Relaxed structures: Mg2CdZn4O7

A uniaxial stress strained Mg2CdZn4O7 along [0001]. Positive strain is tensile. Indices refer to the conventional cell of the ordered crystal (R3m). The atoms and the rest of the lattice relaxed, so that the only stress is the imposed one.

Mg2CdZn4O7 (R3m), relaxed in r2SCAN (VASP):
{"group": "R3m", "cell": {"a": 3.261, "c": 56.681}, "sites": [["Cd", "3a", 0, 0, 0.2843], ["Mg", "3a", 0, 0, 0.5679], ["Mg", "3a", 0, 0, 0.855], ["O", "3a", 0, 0, 0.1072], ["O", "3a", 0, 0, 0.2453], ["O", "3a", 0, 0, 0.3944], ["O", "3a", 0, 0, 0.5331], ["O", "3a", 0, 0, 0.6817], ["O", "3a", 0, 0, 0.8204], ["O", "3a", 0, 0, 0.9693], ["Zn", "3a", 0, 0, 0.0037], ["Zn", "3a", 0, 0, 0.142], ["Zn", "3a", 0, 0, 0.4292], ["Zn", "3a", 0, 0, 0.7165]]}

Mg2CdZn4O7 (R3m), relaxed in PBEsol (VASP):
{"group": "R3m", "cell": {"a": 3.262, "c": 56.589}, "sites": [["Cd", "3a", 0, 0, 0.7156], ["Mg", "3a", 0, 0, 0.145], ["Mg", "3a", 0, 0, 0.4318], ["O", "3a", 0, 0, 0.0307], ["O", "3a", 0, 0, 0.1798], ["O", "3a", 0, 0, 0.3184], ["O", "3a", 0, 0, 0.4668], ["O", "3a", 0, 0, 0.6056], ["O", "3a", 0, 0, 0.7545], ["O", "3a", 0, 0, 0.8929], ["Zn", "3a", 0, 0, 0.2836], ["Zn", "3a", 0, 0, 0.5708], ["Zn", "3a", 0, 0, 0.8581], ["Zn", "3a", 0, 0, 0.9963]]}

Mg2CdZn4O7 (R3m), -1.5% uniaxial strain along [0001], relaxed in r2SCAN (VASP):
{"group": "R3m", "cell": {"a": 3.276, "c": 55.833}, "sites": [["Cd", "3a", 0, 0, 0.2844], ["Mg", "3a", 0, 0, 0.568], ["Mg", "3a", 0, 0, 0.8552], ["O", "3a", 0, 0, 0.1071], ["O", "3a", 0, 0, 0.245], ["O", "3a", 0, 0, 0.3943], ["O", "3a", 0, 0, 0.5329], ["O", "3a", 0, 0, 0.6815], ["O", "3a", 0, 0, 0.8202], ["O", "3a", 0, 0, 0.9691], ["Zn", "3a", 0, 0, 0.0039], ["Zn", "3a", 0, 0, 0.1423], ["Zn", "3a", 0, 0, 0.4295], ["Zn", "3a", 0, 0, 0.7167]]}

Mg2CdZn4O7 (R3m), -1.5% uniaxial strain along [0001], relaxed in PBEsol (VASP):
{"group": "R3m", "cell": {"a": 3.277, "c": 55.74}, "sites": [["Cd", "3a", 0, 0, 0.7154], ["Mg", "3a", 0, 0, 0.1449], ["Mg", "3a", 0, 0, 0.4317], ["O", "3a", 0, 0, 0.0308], ["O", "3a", 0, 0, 0.1801], ["O", "3a", 0, 0, 0.3186], ["O", "3a", 0, 0, 0.467], ["O", "3a", 0, 0, 0.6058], ["O", "3a", 0, 0, 0.7547], ["O", "3a", 0, 0, 0.8931], ["Zn", "3a", 0, 0, 0.2833], ["Zn", "3a", 0, 0, 0.5706], ["Zn", "3a", 0, 0, 0.8579], ["Zn", "3a", 0, 0, 0.996]]}

Mg2CdZn4O7 (R3m), -3% uniaxial strain along [0001], relaxed in r2SCAN (VASP):
{"group": "R3m", "cell": {"a": 3.291, "c": 54.983}, "sites": [["Cd", "3a", 0, 0, 0.7154], ["Mg", "3a", 0, 0, 0.1447], ["Mg", "3a", 0, 0, 0.4319], ["O", "3a", 0, 0, 0.031], ["O", "3a", 0, 0, 0.1801], ["O", "3a", 0, 0, 0.3187], ["O", "3a", 0, 0, 0.4674], ["O", "3a", 0, 0, 0.6059], ["O", "3a", 0, 0, 0.7553], ["O", "3a", 0, 0, 0.8931], ["Zn", "3a", 0, 0, 0.283], ["Zn", "3a", 0, 0, 0.5702], ["Zn", "3a", 0, 0, 0.8575], ["Zn", "3a", 0, 0, 0.9958]]}

Mg2CdZn4O7 (R3m), -3% uniaxial strain along [0001], relaxed in PBEsol (VASP):
{"group": "R3m", "cell": {"a": 3.292, "c": 54.891}, "sites": [["Cd", "3a", 0, 0, 0.2848], ["Mg", "3a", 0, 0, 0.5684], ["Mg", "3a", 0, 0, 0.8553], ["O", "3a", 0, 0, 0.1066], ["O", "3a", 0, 0, 0.245], ["O", "3a", 0, 0, 0.3939], ["O", "3a", 0, 0, 0.5327], ["O", "3a", 0, 0, 0.6813], ["O", "3a", 0, 0, 0.8196], ["O", "3a", 0, 0, 0.9691], ["Zn", "3a", 0, 0, 0.0043], ["Zn", "3a", 0, 0, 0.1423], ["Zn", "3a", 0, 0, 0.4297], ["Zn", "3a", 0, 0, 0.717]]}

Mg2CdZn4O7 (R3m), -4.5% uniaxial strain along [0001], relaxed in r2SCAN (VASP):
{"group": "R3m", "cell": {"a": 3.307, "c": 54.133}, "sites": [["Cd", "3a", 0, 0, 0.285], ["Mg", "3a", 0, 0, 0.5683], ["Mg", "3a", 0, 0, 0.8553], ["O", "3a", 0, 0, 0.1065], ["O", "3a", 0, 0, 0.2445], ["O", "3a", 0, 0, 0.3938], ["O", "3a", 0, 0, 0.5324], ["O", "3a", 0, 0, 0.6811], ["O", "3a", 0, 0, 0.8195], ["O", "3a", 0, 0, 0.969], ["Zn", "3a", 0, 0, 0.0047], ["Zn", "3a", 0, 0, 0.1426], ["Zn", "3a", 0, 0, 0.4299], ["Zn", "3a", 0, 0, 0.7172]]}

Mg2CdZn4O7 (R3m), -4.5% uniaxial strain along [0001], relaxed in PBEsol (VASP):
{"group": "R3m", "cell": {"a": 3.308, "c": 54.043}, "sites": [["Cd", "3a", 0, 0, 0.285], ["Mg", "3a", 0, 0, 0.5686], ["Mg", "3a", 0, 0, 0.8554], ["O", "3a", 0, 0, 0.1064], ["O", "3a", 0, 0, 0.2447], ["O", "3a", 0, 0, 0.3937], ["O", "3a", 0, 0, 0.5325], ["O", "3a", 0, 0, 0.6811], ["O", "3a", 0, 0, 0.8193], ["O", "3a", 0, 0, 0.9689], ["Zn", "3a", 0, 0, 0.0047], ["Zn", "3a", 0, 0, 0.1425], ["Zn", "3a", 0, 0, 0.4299], ["Zn", "3a", 0, 0, 0.7173]]}

Mg2CdZn4O7 (R3m), -4.5% uniaxial strain along [0001], other dimensions held, relaxed in r2SCAN (VASP):
{"group": "R3m", "cell": {"a": 3.261, "c": 54.133}, "sites": [["Cd", "3a", 0, 0, 0.2846], ["Mg", "3a", 0, 0, 0.5681], ["Mg", "3a", 0, 0, 0.8553], ["O", "3a", 0, 0, 0.1067], ["O", "3a", 0, 0, 0.2444], ["O", "3a", 0, 0, 0.394], ["O", "3a", 0, 0, 0.5324], ["O", "3a", 0, 0, 0.6813], ["O", "3a", 0, 0, 0.8197], ["O", "3a", 0, 0, 0.9692], ["Zn", "3a", 0, 0, 0.0046], ["Zn", "3a", 0, 0, 0.1426], ["Zn", "3a", 0, 0, 0.4299], ["Zn", "3a", 0, 0, 0.7171]]}

Mg2CdZn4O7 (R3m), -4.5% uniaxial strain along [0001], other dimensions held, relaxed in PBEsol (VASP):
{"group": "R3m", "cell": {"a": 3.262, "c": 54.043}, "sites": [["Cd", "3a", 0, 0, 0.2846], ["Mg", "3a", 0, 0, 0.5684], ["Mg", "3a", 0, 0, 0.8553], ["O", "3a", 0, 0, 0.1066], ["O", "3a", 0, 0, 0.2446], ["O", "3a", 0, 0, 0.3939], ["O", "3a", 0, 0, 0.5325], ["O", "3a", 0, 0, 0.6812], ["O", "3a", 0, 0, 0.8195], ["O", "3a", 0, 0, 0.9691], ["Zn", "3a", 0, 0, 0.0046], ["Zn", "3a", 0, 0, 0.1425], ["Zn", "3a", 0, 0, 0.4299], ["Zn", "3a", 0, 0, 0.7172]]}
